Computed properties of SiGeN2 (Pmn21)

SiGeN2 was built from CN (Pnnm) by replacing C by Si, then replacing 50% of the Si by Ge in an ordered pattern.

Method
Our DFT code relaxed the cell in r2SCAN, with our DFT code's soft PAW datasets, plane waves to 500 eV, Gaussian smearing of 0.02 eV. A copy was also relaxed with the hybrid HSE06 (VASP) and PBEsol (our DFT code).

Computing times, on virtual CPUs of a shared AMD EPYC server
Method | k-points | One run
r2SCAN (our DFT code) | 5×4×9 | 46 s on 1 CPU
PBEsol (our DFT code) | 5×4×9 | 25 s on 1 CPU
r2SCAN+D3(BJ) (our DFT code) | 5×4×9 | 30 s on 1 CPU
HSE06 (VASP) | 3×2×5 | not given
One run is the wall time to compute the 8-atom cell from scratch, at fixed geometry with those k-points, plus any analysis of its bands, orbitals and charges, which differs between methods. Semilocal runs correct the energies, forces and stresses of HSE06 (VASP) for a coarse k-mesh, and a single run's time leaves them out.

The HSE06 k-mesh is coarse, which can put its gap about 0.05 eV off.

Structure
The crystal is orthorhombic, Pmn21 (No. 31), with a = 2.965 Å, b = 4.923 Å, c = 7.436 Å. Its sites are Si 2a (0, 0.787, 0.169); Ge 2a (0, 0.712, 0.848); N 2a (0, 0.044, 0.717), 2a (0, 0.471, 0.266).

Properties
Property | r2SCAN | HSE06 | PBEsol
Band gap (eV) | 1.78 | 2.38 | 1.30
Formation energy (eV/atom) | −0.526 | −0.511 | −0.507
Volume per atom (Å³) | 13.57 | 13.52 | 13.65
Mean static permittivity | 8.7 | n/a | 9.6
Bulk modulus (GPa) | n/a | n/a | 135

In r2SCAN the gap is indirect; the valence edge is mainly N p. Local-orbital LDA in the program CP2K disagrees on the formation energy, giving −0.752 eV/atom. VdW-DF2 in the program VASP disagrees on the formation energy, giving −0.322 eV/atom. Hartree-Fock in the program VASP has no result, as it failed a test of convergence. The cohesive energies that follow leave out zero-point motion and spin-orbit coupling. Auxiliary-field quantum Monte Carlo (AFQMC, in our DFT code with VASP) gives a cohesive energy of 5.14 ± 0.07 eV/atom at the r2SCAN geometry, while PBEsol gives 5.49, r2SCAN gives 5.04, Hartree-Fock gives 2.92 and the RPA on Hartree-Fock's orbitals gives 4.66.

Stability
At 0 K, r2SCAN finds no imaginary vibration at the zone centre. Its r2SCAN energy of mixing from SiN and GeN in the Pnnm structure is −18 meV/atom.